Relaxed structures: AuGe4

Biaxial strain was applied to AuGe4 in the (010) plane. Positive strain is tensile. The atoms and the rest of the lattice relaxed, so that the only stress is the imposed one.

AuGe4 (Ccce), relaxed in mBEEF (VASP):
{"group": "Ccce", "origin": 2, "cell": {"a": 5.793, "b": 10.718, "c": 5.921}, "sites": [["Au", "4b", 0, 0.25, 0.75], ["Ge", "16i", 0.1604, 0.1104, 0.0863]]}

AuGe4 (Ccce), -1.2% biaxial strain in the (010) plane, relaxed in r2SCAN (our DFT code):
{"group": "Ccce", "origin": 2, "cell": {"a": 5.884, "b": 10.87, "c": 5.895}, "sites": [["Au", "4b", 0, 0.25, 0.75], ["Ge", "16i", 0.1609, 0.1096, 0.0955]]}

AuGe4 (Ccce), -1.2% biaxial strain in the (010) plane, relaxed in PBEsol (our DFT code):
{"group": "Ccce", "origin": 2, "cell": {"a": 5.843, "b": 10.7, "c": 5.908}, "sites": [["Au", "4b", 0, 0.25, 0.75], ["Ge", "16i", 0.1558, 0.1105, 0.0906]]}

AuGe4 (Ccce), -1.2% biaxial strain in the (010) plane, relaxed in mBEEF (VASP):
{"group": "Ccce", "origin": 2, "cell": {"a": 5.718, "b": 10.981, "c": 5.967}, "sites": [["Au", "4b", 0, 0.25, 0.75], ["Ge", "16i", 0.1416, 0.1067, 0.0657]]}

AuGe4 (Ccce), -1.2% biaxial strain in the (010) plane, relaxed in HSE06 (our DFT code):
{"group": "Ccce", "origin": 2, "cell": {"a": 5.889, "b": 10.741, "c": 5.909}, "sites": [["Au", "4b", 0, 0.25, 0.75], ["Ge", "16i", 0.1574, 0.1106, 0.0928]]}

AuGe4 (Ccce), +1.2% biaxial strain in the (010) plane, relaxed in r2SCAN (our DFT code):
{"group": "Ccce", "origin": 2, "cell": {"a": 6.027, "b": 10.583, "c": 6.038}, "sites": [["Au", "4b", 0, 0.25, 0.75], ["Ge", "16i", 0.157, 0.1117, 0.0962]]}

AuGe4 (Ccce), +1.2% biaxial strain in the (010) plane, relaxed in PBEsol (our DFT code):
{"group": "Ccce", "origin": 2, "cell": {"a": 5.985, "b": 10.387, "c": 6.051}, "sites": [["Au", "4b", 0, 0.25, 0.75], ["Ge", "16i", 0.1524, 0.1128, 0.0924]]}

AuGe4 (Ccce), +1.2% biaxial strain in the (010) plane, relaxed in HSE06 (our DFT code):
{"group": "Ccce", "origin": 2, "cell": {"a": 6.032, "b": 10.477, "c": 6.052}, "sites": [["Au", "4b", 0, 0.25, 0.75], ["Ge", "16i", 0.1541, 0.1126, 0.0937]]}

AuGe4 (Ccce), +2.4% biaxial strain in the (010) plane, relaxed in r2SCAN (our DFT code):
{"group": "Ccce", "origin": 2, "cell": {"a": 6.099, "b": 10.423, "c": 6.11}, "sites": [["Au", "4b", 0, 0.25, 0.75], ["Ge", "16i", 0.1552, 0.1128, 0.0968]]}

AuGe4 (Ccce), +2.4% biaxial strain in the (010) plane, relaxed in PBEsol (our DFT code):
{"group": "Ccce", "origin": 2, "cell": {"a": 6.056, "b": 10.215, "c": 6.123}, "sites": [["Au", "4b", 0, 0.25, 0.75], ["Ge", "16i", 0.1506, 0.114, 0.0931]]}

AuGe4 (Ccce), +2.4% biaxial strain in the (010) plane, relaxed in HSE06 (our DFT code):
{"group": "Ccce", "origin": 2, "cell": {"a": 6.103, "b": 10.31, "c": 6.124}, "sites": [["Au", "4b", 0, 0.25, 0.75], ["Ge", "16i", 0.1523, 0.1137, 0.0942]]}

AuGe4 (Ccce), +2.4% biaxial strain in the (010) plane, other dimensions held, relaxed in r2SCAN (our DFT code):
{"group": "Ccce", "origin": 2, "cell": {"a": 6.099, "b": 10.707, "c": 6.11}, "sites": [["Au", "4b", 0, 0.25, 0.75], ["Ge", "16i", 0.159, 0.1126, 0.0978]]}

AuGe4 (Ccce), +2.4% biaxial strain in the (010) plane, other dimensions held, relaxed in PBEsol (our DFT code):
{"group": "Ccce", "origin": 2, "cell": {"a": 6.056, "b": 10.548, "c": 6.123}, "sites": [["Au", "4b", 0, 0.25, 0.75], ["Ge", "16i", 0.1541, 0.1138, 0.0927]]}

AuGe4 (Ccce), +2.4% biaxial strain in the (010) plane, other dimensions held, relaxed in mBEEF (VASP):
{"group": "Ccce", "origin": 2, "cell": {"a": 5.926, "b": 10.599, "c": 6.185}, "sites": [["Au", "4b", 0, 0.25, 0.75], ["Ge", "16i", 0.1518, 0.1113, 0.084]]}

AuGe4 (Ccce), +2.4% biaxial strain in the (010) plane, other dimensions held, relaxed in HSE06 (our DFT code):
{"group": "Ccce", "origin": 2, "cell": {"a": 6.103, "b": 10.621, "c": 6.124}, "sites": [["Au", "4b", 0, 0.25, 0.75], ["Ge", "16i", 0.1557, 0.1136, 0.0944]]}
